Relaxed structures: AgHgAsS3

Biaxial strain was applied to AgHgAsS3 in the (001) plane. Positive strain is tensile. The atoms and the rest of the lattice relaxed, so that the only stress is the imposed one.

AgHgAsS3 (Cc), -1.5% biaxial strain in the (001) plane, relaxed in r2SCAN (VASP):
{"group": "Cc", "cell": {"a": 6.597, "b": 11.174, "c": 7.923, "beta": 112.95}, "sites": [["Ag", "4a", 0.0031, 0.0201, 0.26], ["As", "4a", 0.4707, 0.1482, 0.7012], ["Hg", "4a", 0.4755, 0.1819, 0.2205], ["S", "4a", 0.0296, 0.2122, 0.0128], ["S", "4a", 0.0775, 0.4906, 0.5781], ["S", "4a", 0.1031, 0.1232, 0.5599]]}

AgHgAsS3 (Cc), -1.5% biaxial strain in the (001) plane, relaxed in PBEsol (VASP):
{"group": "Cc", "cell": {"a": 6.565, "b": 11.036, "c": 7.697, "beta": 114.09}, "sites": [["Ag", "4a", 0.0019, 0.0235, 0.7459], ["As", "4a", 0.018, 0.3507, 0.7848], ["Hg", "4a", 0.0325, 0.3156, 0.2901], ["S", "4a", 0.394, 0.3761, 0.9366], ["S", "4a", 0.422, 0.0075, 0.9256], ["S", "4a", 0.4723, 0.2932, 0.4846]]}

AgHgAsS3 (Cc), -3% biaxial strain in the (001) plane, relaxed in r2SCAN (VASP):
{"group": "Cc", "cell": {"a": 6.497, "b": 11.004, "c": 8.021, "beta": 111.92}, "sites": [["Ag", "4a", 0.494, 0.4802, 0.2334], ["As", "4a", 0.032, 0.35, 0.8041], ["Hg", "4a", 0.0223, 0.3194, 0.2749], ["S", "4a", 0.4002, 0.3776, 0.9401], ["S", "4a", 0.4197, 0.0099, 0.9233], ["S", "4a", 0.4724, 0.2903, 0.4919]]}

AgHgAsS3 (Cc), -3% biaxial strain in the (001) plane, relaxed in PBEsol (VASP):
{"group": "Cc", "cell": {"a": 6.466, "b": 10.868, "c": 7.777, "beta": 113.05}, "sites": [["Ag", "4a", 0.4984, 0.4778, 0.2382], ["As", "4a", 0.0208, 0.3484, 0.79], ["Hg", "4a", 0.0316, 0.3173, 0.2857], ["S", "4a", 0.3969, 0.3763, 0.9372], ["S", "4a", 0.4188, 0.0071, 0.927], ["S", "4a", 0.4741, 0.2963, 0.4895]]}

AgHgAsS3 (Cc), -4.5% biaxial strain in the (001) plane, relaxed in r2SCAN (VASP):
{"group": "Cc", "cell": {"a": 6.397, "b": 10.834, "c": 8.136, "beta": 110.89}, "sites": [["Ag", "4a", 0.4906, 0.481, 0.227], ["As", "4a", 0.0353, 0.3476, 0.8099], ["Hg", "4a", 0.0193, 0.3217, 0.2691], ["S", "4a", 0.404, 0.3784, 0.9402], ["S", "4a", 0.4164, 0.0105, 0.9239], ["S", "4a", 0.475, 0.2929, 0.4974]]}

AgHgAsS3 (Cc), -4.5% biaxial strain in the (001) plane, relaxed in PBEsol (VASP):
{"group": "Cc", "cell": {"a": 6.366, "b": 10.7, "c": 7.877, "beta": 111.91}, "sites": [["Ag", "4a", 0.006, 0.0214, 0.269], ["As", "4a", 0.4758, 0.154, 0.7042], ["Hg", "4a", 0.4686, 0.1807, 0.219], ["S", "4a", 0.0238, 0.201, 0.005], ["S", "4a", 0.0855, 0.4927, 0.5729], ["S", "4a", 0.0997, 0.1232, 0.5624]]}

AgHgAsS3 (Cc), -4.5% biaxial strain in the (001) plane, other dimensions held, relaxed in r2SCAN (VASP):
{"group": "Cc", "cell": {"a": 6.396, "b": 10.834, "c": 7.787, "beta": 113.0}, "sites": [["Ag", "4a", 0.4923, 0.481, 0.2344], ["As", "4a", 0.0258, 0.3446, 0.7957], ["Hg", "4a", 0.0221, 0.3231, 0.2759], ["S", "4a", 0.4016, 0.3714, 0.94], ["S", "4a", 0.4235, 0.0038, 0.9295], ["S", "4a", 0.4752, 0.2982, 0.4922]]}

AgHgAsS3 (Cc), -4.5% biaxial strain in the (001) plane, other dimensions held, relaxed in PBEsol (VASP):
{"group": "Cc", "cell": {"a": 6.366, "b": 10.7, "c": 7.567, "beta": 114.14}, "sites": [["Ag", "4a", 0.0025, 0.0177, 0.2623], ["As", "4a", 0.485, 0.1582, 0.7174], ["Hg", "4a", 0.4738, 0.1756, 0.2192], ["S", "4a", 0.0223, 0.1947, 0.0082], ["S", "4a", 0.0752, 0.4998, 0.5641], ["S", "4a", 0.1006, 0.1312, 0.5612]]}
